SnBi2ZrO6 (R3)

SnBi2ZrO6 was derived from CaBi2ZrO6 (R3) by replacing Ca by Sn.

Method
Structure relaxed by HSE06 in the program VASP. Also run on that structure: SCAN (VASP). Relaxed separately: r2SCAN (VASP) and the machine-learned potential MACE-MPA-0+D3(BJ).

Computing times, on virtual CPUs of a shared Intel Xeon server
Method | k-points | One run
HSE06 (VASP) | 3×3×3 | 6.4 min on 16 CPUs
r2SCAN (VASP) | 6×6×6 | 5.6 min on 2 CPUs
SCAN (VASP) | 6×6×6 | 8.7 min on 1 CPU
MACE-MPA-0+D3(BJ) | n/a | under 1 s on 1 CPU
One run is the wall time to compute the 10-atom cell from scratch, at fixed geometry with those k-points, plus any analysis of its bands, orbitals and charges, which differs between methods. Semilocal runs correct the energies, forces and stresses of HSE06 (VASP) for a coarse k-mesh, and a single run's time leaves them out.

Spin-orbit coupling is left out of the properties listed below, though the crystal holds Bi. The HSE06 k-mesh is coarse, which can put its gap about 0.05 eV off.

Structure
The crystal is trigonal (R3). Its primitive cell in extended XYZ format, in Å:
10
Lattice="3.0192 1.7431 4.8639 -3.0192 1.7431 4.8639 0 -3.4862 4.8639" pbc="T T T"
O -0.495 1.809 8.128
O 1.814 -0.476 8.128
O -1.319 -1.333 8.128
O -1.527 -0.088 5.686
O 0.687 1.367 5.686
O 0.84 -1.279 5.686
Sn 0 0 0.103
Zr 0 0 7.261
Bi 0 0 11.411
Bi 0 0 4.134

Zr has 6 O at 2.07 to 2.20 Å; Sn has 6 O at 2.44 to 2.47 Å.

Properties
Property | Method and value
Band gap (eV) | HSE06 gives 2.60, r2SCAN gives 1.91, SCAN gives 1.96
Formation energy (eV/atom) | HSE06 gives −1.750, r2SCAN gives −1.905, MACE-MPA-0+D3(BJ) gives −1.979
Volume per atom (Å³) | HSE06 gives 15.36, r2SCAN gives 15.19, MACE-MPA-0+D3(BJ) gives 15.56
Bulk modulus (GPa) | MACE-MPA-0+D3(BJ) gives 71
Harmonic-mean electron mass (m_e) | r2SCAN gives 0.636
Harmonic-mean hole mass (m_e) | r2SCAN gives 0.78

In HSE06 the gap is indirect.

Stability
At 0 K, MACE-MPA-0+D3(BJ) finds it unstable, with imaginary vibration in a supercell of 80 atoms (down to 55i cm⁻¹).